Orthorhombic WPdNi from first principles

The starting structure is a calculated one from the Alexandria database (agm001038783).

How was it computed?
r2SCAN: meta-GGA DFT (our DFT code), gave the structure
HSE06: hybrid DFT (our DFT code), relaxed for itself
PBEsol: plane-wave DFT (our DFT code), relaxed for itself

Computing times, on virtual CPUs of a shared AMD EPYC server
Method | k-points | One run
r2SCAN (our DFT code) | 13×8×13 | 1.8 min on 1 CPU
PBEsol (our DFT code) | 13×8×13 | 79 s on 1 CPU
r2SCAN-L (VASP) | 13×8×13 | not given
r2SCAN (our DFT code, second run) | 13×8×13 | 68 s on 1 CPU
HSE06 (our DFT code) | 11×7×11 | 49 s on 8 CPUs
RPA@r2SCAN (VASP) | n/a | not given
One run is the wall time to compute the 6-atom cell from scratch, at fixed geometry with those k-points, plus any analysis of its bands, orbitals and charges, which differs between methods. The RPA's time for a cell covers about twenty starts of its program, on the primitive cell and several k-meshes, which count as one run.

The properties listed below are for a state with no moment on Ni. HSE06 tends to make a metal's bands too wide and its moments too large, so a GGA is often nearer to measurement. The density of states is a broadened average over interpolated bands, and can be 20% or more from the value at the Fermi level itself.

Where are the atoms?
The crystal is orthorhombic, Cmcm (No. 63), with a = 2.684 Å, b = 13.971 Å, c = 4.310 Å. Its sites are Ni 4c (0, 0.5486, 1/4); Pd 4c (0, 0.2146, 1/4); W 4c (0, 0.1049, 3/4).

What does the calculation predict?
Property | Method and value
Formation energy (eV/atom) | r2SCAN gives −0.023, HSE06 gives 0.017, PBEsol gives −0.096
Volume per atom (Å³) | r2SCAN gives 13.47, HSE06 gives 13.36, PBEsol gives 13.30
Bulk modulus (GPa) | PBEsol gives 273
Density of states at E_F (states/eV per atom) | r2SCAN gives 0.62, HSE06 gives 0.48, PBEsol gives 0.66
Shear modulus (GPa) | PBEsol gives 105
Debye temperature from elasticity (K) | PBEsol gives 378

It has no band gap in r2SCAN, and the states at the Fermi level are mainly W d and Ni d. It has none in HSE06 either. The force field EAM has no result, as it relaxes the parent to another structure.

What is known of its stability?
At 0 K, r2SCAN finds no imaginary vibration at the zone centre. The RPA's numerical error is about 5 meV per atom in a crystal with a clear gap and 15 in one without, or at times three times that, so it doesn't resolve smaller differences. Its formation energies count from magnetic elements whose own energies can be 0.1 to 0.2 eV per atom off. In RPA@r2SCAN (VASP), at the r2SCAN geometry, this crystal's formation energy from the elements is −0.018 eV/atom.